Relaxed structures: BaAu2GeTe4

In BaAu2GeTe4, one Ge atom in 4 was replaced by Al, Si or Sn. All runs used one cell of 32 atoms, in which the atoms and the lattice relaxed.

BaAu2GeTe4 (I222), relaxed in r2SCAN:
{"group": "I222", "cell": {"a": 7.245, "b": 8.491, "c": 8.888}, "sites": [["Au", "4j", 0, 0.5, 0.1671], ["Ba", "2a", 0, 0, 0], ["Ge", "2c", 0, 0, 0.5], ["Te", "8k", 0.2069, 0.1792, 0.6697]]}

BaAu2GeTe4 (I222), relaxed in PBEsol:
{"group": "I222", "cell": {"a": 7.262, "b": 7.938, "c": 8.756}, "sites": [["Au", "4j", 0, 0.5, 0.164], ["Ba", "2a", 0, 0, 0], ["Ge", "2c", 0, 0, 0.5], ["Te", "8k", 0.2055, 0.1921, 0.6733]]}

BaAu2GeTe4 (I222), relaxed in r2SCAN+D3(BJ):
{"group": "I222", "cell": {"a": 7.238, "b": 8.296, "c": 8.765}, "sites": [["Au", "4j", 0, 0.5, 0.1679], ["Ba", "2a", 0, 0, 0], ["Ge", "2c", 0, 0, 0.5], ["Te", "8k", 0.2066, 0.1841, 0.6705]]}

Al substituting for Ge in BaAu2GeTe4 (I222), 1 in 4, relaxed in r2SCAN:
{"group": "F222", "cell": {"a": 14.712, "b": 16.254, "c": 17.854}, "sites": [["Al", "4a", 0, 0, 0], ["Au", "16k", 0.0017, 0.2447, 0.1692], ["Au", "16k", 0.2498, 0.0008, 0.9196], ["Ba", "8g", 0, 0, 0.2468], ["Ba", "8h", 0.25, 0.25, 0.0027], ["Ge", "4b", 0, 0, 0.5], ["Ge", "4c", 0.25, 0.25, 0.25], ["Ge", "4d", 0.25, 0.25, 0.75], ["Te", "16k", 0.1024, 0.0925, 0.5848], ["Te", "16k", 0.104, 0.094, 0.0838], ["Te", "16k", 0.1451, 0.1579, 0.3335], ["Te", "16k", 0.1485, 0.1568, 0.8349]]}

Al substituting for Ge in BaAu2GeTe4 (I222), 1 in 4, relaxed in PBEsol:
{"group": "F222", "cell": {"a": 14.708, "b": 15.47, "c": 17.431}, "sites": [["Al", "4a", 0, 0, 0], ["Au", "16k", 0.0031, 0.2439, 0.1686], ["Au", "16k", 0.2494, 0.0035, 0.9188], ["Ba", "8g", 0, 0, 0.2475], ["Ba", "8h", 0.25, 0.25, 0.0023], ["Ge", "4b", 0, 0, 0.5], ["Ge", "4c", 0.25, 0.25, 0.25], ["Ge", "4d", 0.25, 0.25, 0.75], ["Te", "16k", 0.1011, 0.0986, 0.5871], ["Te", "16k", 0.1039, 0.0982, 0.0857], ["Te", "16k", 0.1461, 0.152, 0.3357], ["Te", "16k", 0.1484, 0.1519, 0.837]]}

Si substituting for Ge in BaAu2GeTe4 (I222), 1 in 4, relaxed in r2SCAN:
{"group": "F222", "cell": {"a": 14.458, "b": 16.972, "c": 17.763}, "sites": [["Au", "16k", 0.0001, 0.249, 0.6663], ["Au", "16k", 0.2484, 0.0002, 0.9167], ["Ba", "8g", 0, 0, 0.2494], ["Ba", "8h", 0.25, 0.25, 0.5001], ["Ge", "4b", 0, 0, 0.5], ["Ge", "4c", 0.25, 0.25, 0.25], ["Ge", "4d", 0.25, 0.25, 0.75], ["Si", "4a", 0, 0, 0], ["Te", "16k", 0.1, 0.0883, 0.082], ["Te", "16k", 0.1041, 0.0892, 0.5851], ["Te", "16k", 0.1463, 0.1605, 0.8349], ["Te", "16k", 0.1471, 0.1598, 0.3349]]}

Si substituting for Ge in BaAu2GeTe4 (I222), 1 in 4, relaxed in PBEsol:
{"group": "F222", "cell": {"a": 14.479, "b": 15.926, "c": 17.484}, "sites": [["Au", "16k", 0.0009, 0.2471, 0.6677], ["Au", "16k", 0.2482, 0.0004, 0.0821], ["Ba", "8g", 0, 0, 0.2495], ["Ba", "8h", 0.25, 0.25, 0.0001], ["Ge", "4b", 0, 0, 0.5], ["Ge", "4c", 0.25, 0.25, 0.25], ["Ge", "4d", 0.25, 0.25, 0.75], ["Si", "4a", 0, 0, 0], ["Te", "16k", 0.0989, 0.0945, 0.0835], ["Te", "16k", 0.104, 0.0951, 0.5869], ["Te", "16k", 0.1466, 0.1547, 0.8368], ["Te", "16k", 0.1479, 0.1534, 0.3367]]}

Sn substituting for Ge in BaAu2GeTe4 (I222), 1 in 4, relaxed in r2SCAN:
{"group": "F222", "cell": {"a": 14.557, "b": 17.074, "c": 17.796}, "sites": [["Au", "16k", 0.0009, 0.2491, 0.8331], ["Au", "16k", 0.2475, 0.0009, 0.5839], ["Ba", "8g", 0, 0, 0.2519], ["Ba", "8h", 0.25, 0.25, 0.0008], ["Ge", "4b", 0, 0, 0.5], ["Ge", "4c", 0.25, 0.25, 0.25], ["Ge", "4d", 0.25, 0.25, 0.75], ["Sn", "4a", 0, 0, 0], ["Te", "16k", 0.1022, 0.0904, 0.5841], ["Te", "16k", 0.1104, 0.0924, 0.0913], ["Te", "16k", 0.1451, 0.1618, 0.3347], ["Te", "16k", 0.1472, 0.1605, 0.8348]]}

Sn substituting for Ge in BaAu2GeTe4 (I222), 1 in 4, relaxed in PBEsol:
{"group": "F222", "cell": {"a": 14.554, "b": 16.027, "c": 17.514}, "sites": [["Au", "16k", 0.001, 0.2499, 0.832], ["Au", "16k", 0.2488, 0.0036, 0.5822], ["Ba", "8g", 0, 0, 0.252], ["Ba", "8h", 0.25, 0.25, 0.0003], ["Ge", "4b", 0, 0, 0.5], ["Ge", "4c", 0.25, 0.25, 0.25], ["Ge", "4d", 0.25, 0.25, 0.75], ["Sn", "4a", 0, 0, 0], ["Te", "16k", 0.1012, 0.0972, 0.5857], ["Te", "16k", 0.1101, 0.0982, 0.0937], ["Te", "16k", 0.1461, 0.1553, 0.3366], ["Te", "16k", 0.1474, 0.1542, 0.8363]]}

Sn substituting for Ge in BaAu2GeTe4 (I222), 1 in 4, relaxed in r2SCAN+D3(BJ):
{"group": "F222", "cell": {"a": 14.534, "b": 16.701, "c": 17.551}, "sites": [["Au", "16k", 0.001, 0.2493, 0.8336], ["Au", "16k", 0.2477, 0.0013, 0.5842], ["Ba", "8g", 0, 0, 0.2519], ["Ba", "8h", 0.25, 0.25, 0.0005], ["Ge", "4b", 0, 0, 0.5], ["Ge", "4c", 0.25, 0.25, 0.25], ["Ge", "4d", 0.25, 0.25, 0.75], ["Sn", "4a", 0, 0, 0], ["Te", "16k", 0.1021, 0.0928, 0.5844], ["Te", "16k", 0.1102, 0.0947, 0.0918], ["Te", "16k", 0.1453, 0.1594, 0.3351], ["Te", "16k", 0.1473, 0.1581, 0.8351]]}
